Crystal record: Fe5CoNi6 (Cmmm)

This crystal was derived from Fe5PdNi6 (Cmmm) by replacing Pd by Co.

VASP relaxed the cell in PBEsol, with PBE PAW potentials (Fe, Co, Ni), a 450 eV cutoff, Gaussian smearing of 0.1 eV. A copy was also relaxed with the machine-learned potential PET-OMat-S.

Computing times, on virtual CPUs of a shared AMD EPYC server
Method | k-points | One run
PBEsol (VASP) | 9×9×4 | 3.2 min on 16 CPUs
PET-OMat-S | n/a | under 1 s on 1 CPU
One run is the wall time to compute the 12-atom cell from scratch, at fixed geometry with those k-points, plus any analysis of its bands, orbitals and charges, which differs between methods.

The density of states is a broadened average over interpolated bands, and can be 20% or more from the value at the Fermi level itself. The spins were started parallel, and another order may lie lower.

data_Fe5CoNi6
_symmetry_space_group_name_H-M 'Cmmm'
_symmetry_Int_Tables_number 65
_cell_length_a 3.48
_cell_length_b 10.459
_cell_length_c 7.069
_cell_angle_alpha 90
_cell_angle_beta 90
_cell_angle_gamma 90
loop_
_atom_site_label
_atom_site_fract_x
_atom_site_fract_y
_atom_site_fract_z
Fe1 0 0 0
Fe2 0 0.3328 0
Fe3 0 0.3368 0.5
Ni1 0 0.5 0.2502
Ni2 0 0.1661 0.2516
Co1 0 0 0.5

Property | Method and value
Formation energy (eV/atom) | PBEsol gives −0.051, PET-OMat-S gives −0.060
Spin moment per atom (μB) | PBEsol gives 1.54
Volume per atom (Å³) | PBEsol gives 10.72, PET-OMat-S gives 11.14
Bulk modulus (GPa) | PET-OMat-S gives 176
Density of states within 0.4 eV of E_F (states/eV per atom) | PBEsol gives 0.82

It has no band gap in PBEsol, and the states at the Fermi level are mainly Fe d and Ni d.

At 0 K, PET-OMat-S finds no imaginary vibration in a supercell of 48 atoms.